Tetragonal CaRhP from first principles

This crystal was built from CaNiP (I41md) by replacing Ni by Rh.

r2SCAN: meta-GGA DFT (our DFT code), gave the structure
PBEsol: plane-wave DFT (our DFT code), relaxed for itself

Computing times, on virtual CPUs of a shared AMD EPYC server
Method | k-points | One run
r2SCAN (our DFT code) | 10×10×10 | 78 s on 1 CPU
PBEsol (our DFT code) | 10×10×10 | 50 s on 1 CPU
r2SCAN+rVV10 (our DFT code) | 10×10×10 | 64 s on 1 CPU
TM (VASP) | 10×10×10 | not given
HSE06 (our DFT code) | 8×8×8 | 3.1 min on 6 CPUs
PBEsol+DMFT (w2dynamics) | 10×10×10 | not given
One run is the wall time to compute the 6-atom cell from scratch, at fixed geometry with those k-points, plus any analysis of its bands, orbitals and charges, which differs between methods. DMFT's k-points and times are for primitive cells, which can have fewer atoms, and one run covers its bands and all the iterations of its loop.

The formation energy's elemental references include orthorhombic P. The plasma energy is the unscreened one, from the bands' slopes on the Fermi surface, which was sampled on a fine grid of its own, and not on the k-mesh. It is not the plasmon's energy, which is shifted by transitions between bands. Among metals that have been measured, Drude fits to optical data mostly come within 10% of such values for simple and noble metals. They are up to about 40% lower for transition metals and their compounds, and lower still for strongly correlated ones. The mean over directions is a root mean square. The resistivity is only the part that phonons cause in a perfect, ordered crystal, by the Boltzmann equation with harmonic phonons and no thermal expansion. In tests, half of 74 compounds measured 1.1 to 2 times r2SCAN's value, or 1.2 to 2.1 times PBEsol's, in part from their defects. A quarter measured more, carbides often several times as much, and a few about a third less than was computed. The mean over directions is the inverse of the mean conductivity, and is near a polycrystal's value.

data_CaRhP
_symmetry_space_group_name_H-M 'I41md'
_symmetry_Int_Tables_number 109
_cell_length_a 4.146
_cell_length_b 4.146
_cell_length_c 13.296
_cell_angle_alpha 90
_cell_angle_beta 90
_cell_angle_gamma 90
loop_
_atom_site_label
_atom_site_fract_x
_atom_site_fract_y
_atom_site_fract_z
P1 0 0 0.4153
Ca1 0 0 0.9999
Rh1 0 0 0.5864

Formation energy (eV/atom): r2SCAN gives −1.126, PBEsol gives −1.025
Volume per atom (Å³): r2SCAN gives 19.05, PBEsol gives 18.66
Resistivity from phonons at 300 K (mean over directions), in μΩ cm: r2SCAN gives 67.0, PBEsol gives 70.9
Drude plasma energy (mean over directions), in eV: r2SCAN gives 3.33, PBEsol gives 3.25

It has no band gap in r2SCAN. It has none in HSE06 either. Dynamical mean-field theory (PBEsol+DMFT in w2dynamics; U = 4.5 eV and J = 0.67 eV on Rh d; a static U of 2 eV on P p) describes the paramagnet at 600 K. Such results depend on U and J, and some true Mott insulators stay metals. The paramagnet is a Fermi liquid. It has a mass enhancement of 1.1 and no large unscreened d moment.

At 0 K, r2SCAN finds no imaginary vibration in a supercell of 384 atoms, though the hybrid HSE06 in our DFT code finds it unstable, with imaginary vibration at the zone centre (down to 65i cm⁻¹).